Computed properties of Mg4ZrSnO8 (F-43m)

This crystal was built from Mg2SnO4 (Fd-3m) by replacing 50% of the Sn by Si in an ordered pattern, then replacing Si by Zr.

Method
We optimised the atoms and lattice with plane-wave PBEsol in VASP, keeping the symmetry. We then ran the hybrid HSEsol (VASP) on the result. For comparison we relaxed it with the machine-learned potential MACE-MPA-0.

Computing times, on virtual CPUs of a shared server
Method | k-points | One run
PBEsol (VASP) | 6×6×6 | 1.7 min on 1 CPU
r2SCAN (VASP) | 6×6×6 | 3.3 min on 2 CPUs
HSEsol (VASP) | 3×3×3 | 6.6 min on 2 CPUs
MACE-MPA-0 | n/a | under 1 s on 1 CPU
One run is the wall time to compute the 14-atom cell from scratch, at fixed geometry with those k-points, plus any analysis of its bands, orbitals and charges, which differs between methods.

Structure
The crystal is cubic (F-43m). Its primitive cell in extended XYZ format, in Å:
14
Lattice="0 4.3019 4.3019 4.3019 0 4.3019 4.3019 4.3019 0" pbc="T T T"
O 5.313 7.592 5.313
O 7.592 5.313 5.313
O 7.592 7.592 7.592
O 5.445 5.445 3.159
O 5.313 5.313 7.592
O 5.445 3.159 5.445
O 3.159 5.445 5.445
O 3.159 3.159 3.159
Mg 3.235 3.235 1.066
Mg 1.066 1.066 1.066
Mg 1.066 3.235 3.235
Mg 3.235 1.066 3.235
Zr 6.453 6.453 6.453
Sn 4.302 4.302 4.302

Mg has 6 O at 2.08 to 2.09 Å; Zr has 4 O at 1.97 Å; Sn has 4 O at 1.98 Å.

Properties
Band gap (eV): PBEsol gives 2.58, HSEsol gives 4.22
Formation energy (eV/atom): PBEsol gives −2.707, MACE-MPA-0 gives −2.715
Volume per atom (Å³): PBEsol gives 11.37, MACE-MPA-0 gives 11.76
Mean static permittivity: PBEsol gives 9.7
Bulk modulus (GPa): PBEsol gives 151, MACE-MPA-0 gives 136
Harmonic-mean electron mass (m_e): PBEsol gives 0.322

In PBEsol the gap is direct; the valence edge is mainly O p; the conduction edge is mainly Sn s, O s and O p.

Stability
At 0 K, PBEsol finds no imaginary vibration at the zone centre.